Trigonal MnP2Se2 from first principles

MnP2Se2 was modelled from MnN2O2 (C2/m) by replacing O by Se, then replacing N by P.

How was it computed?
The geometry is from rev-vdW-DF2 (VASP, 520 eV cutoff) under symmetry constraints. Single-point runs followed with rMS-RPBEl (VASP).

Computing times, on virtual CPUs of a shared Intel Xeon server
Method | k-points | One run
rev-vdW-DF2 (VASP) | 12×12×4 | not given
rMS-RPBEl (VASP) | 12×12×4 | not given
r2SCAN+rVV10 (VASP) | 12×12×4 | not given
PBEsol+DMFT (w2dynamics) | 16×16×4 | 8.1 min on 8 CPUs
One run is the wall time to compute the 5-atom cell from scratch, at fixed geometry with those k-points, plus any analysis of its bands, orbitals and charges, which differs between methods. DMFT's k-points and times are for primitive cells, which can have fewer atoms, and one run covers its bands and all the iterations of its loop.

The cell's proportions changed by 28% as it relaxed. A machine-learned potential finds that this structure, once disturbed, distorts and gains at least 331 meV per atom. The formation energy's elemental references include antiferromagnetic fcc Mn and orthorhombic P. The anisotropy is the energy with the spins across an axis, as a mean over such directions, less that with them along it. Here that axis is the crystal's main axis of symmetry. It is the spin-orbit part alone, with no dipolar or shape energy, for a perfectly ordered crystal at 0 K, from the magnetic force theorem on a finer k-mesh than the one listed (in the first method, 24×24×6). In tests on 17 metals, PBEsol gave the measured sign for 16, but came within a factor of two for only 10. A semiconductor whose gap it closes can get the wrong sign, as MnTe did. rMS-RPBEl is a regularised meta-GGA “made simple”, meant for molecules on metals. The spins were started parallel, and another order may lie lower.

Where are the atoms?
data_MnP2Se2
_symmetry_space_group_name_H-M 'P-3m1'
_symmetry_Int_Tables_number 164
_cell_length_a 3.102
_cell_length_b 3.102
_cell_length_c 11.79
_cell_angle_alpha 90
_cell_angle_beta 90
_cell_angle_gamma 120
loop_
_atom_site_label
_atom_site_fract_x
_atom_site_fract_y
_atom_site_fract_z
P1 0 0 0.4096
Se1 0.3333 0.6667 0.1363
Mn1 0 0 0

What is known of its stability?
In rev-vdW-DF2 it is unstable against its elements.

What does the calculation predict?
Formation energy (eV/atom): rev-vdW-DF2 gives 0.096
Spin moment per atom (μB): rev-vdW-DF2 gives 0.41, rMS-RPBEl gives 0.48
Volume per atom (Å³): rev-vdW-DF2 gives 19.66
Magnetocrystalline anisotropy (positive for an easy axis), in meV/atom: rev-vdW-DF2 gives −0.098

It has no band gap in rev-vdW-DF2, and the states at the Fermi level are mainly Mn d and P p. The hybrid HSE06 in the program VASP has no result, as it failed a test of convergence. Dynamical mean-field theory (PBEsol+DMFT in w2dynamics; U = 6.8 eV and J = 0.76 eV on Mn d; a static U of 2 eV on P p and 3 eV on Se p) describes the paramagnet at 600 K. Such results depend on U and J, and some true Mott insulators stay metals. The paramagnet is a bad metal, in which d electrons of Mn scatter too strongly to form quasiparticles, so it has no mass enhancement. It has unscreened d moments of up to 3.0 μB.